Orthorhombic Cs4GaVAs4 from first principles

The starting structure is that of Rb2SiAs2 (Ibam), with Si replaced by equal parts of Ga and V and Rb replaced by Cs in one ordered arrangement.

VASP relaxed the cell in PBEsol, with PBE PAW potentials (V_sv, Ga_d, As, Cs_sv), a 500 eV cutoff, Gaussian smearing of 0.1 eV. A copy was also relaxed with the machine-learned potential PET-OMat-S.

Computing times, on virtual CPUs of a shared server
Method | k-points | One run
PBEsol (VASP) | 6×6×6 | 5.8 min on 16 CPUs
PET-OMat-S | n/a | under 1 s on 1 CPU
One run is the wall time to compute the 10-atom cell from scratch, at fixed geometry with those k-points, plus any analysis of its bands, orbitals and charges, which differs between methods.

The density of states is a broadened average over interpolated bands, and can be 20% or more from the value at the Fermi level itself. The spins were started parallel, and another order may lie lower.

Property | PBEsol | PET-OMat-S
Formation energy (eV/atom) | −0.459 | −0.495
Spin moment per atom (μB) | 0.01 | n/a
Volume per atom (Å³) | 34.76 | 37.46
Bulk modulus (GPa) | n/a | 15
Density of states at E_F (states/eV per atom) | 0.22 | n/a

It has no band gap in PBEsol, and the states at the Fermi level are mainly V d and As p.

At 0 K, PET-OMat-S finds no imaginary vibration in a supercell of 80 atoms.

The crystal is orthorhombic (I222). Its primitive cell in POSCAR format:
Cs4GaVAs4
1.0
-7.2088 3.1089 3.8773
-7.2088 -3.1089 -3.8773
7.2088 -3.1089 3.8773
V Ga As Cs
1 1 4 4
Direct
0.5 0 0.5
0.5 0.5 0
0.763 0.3283 0.9057
0.237 0.1427 0.5654
0.4226 0.8573 0.0943
0.5774 0.6717 0.4346
0.6901 0.1099 0.0994
0.3099 0.4093 0.4198
0.9895 0.8901 0.5802
0.0105 0.5907 0.9006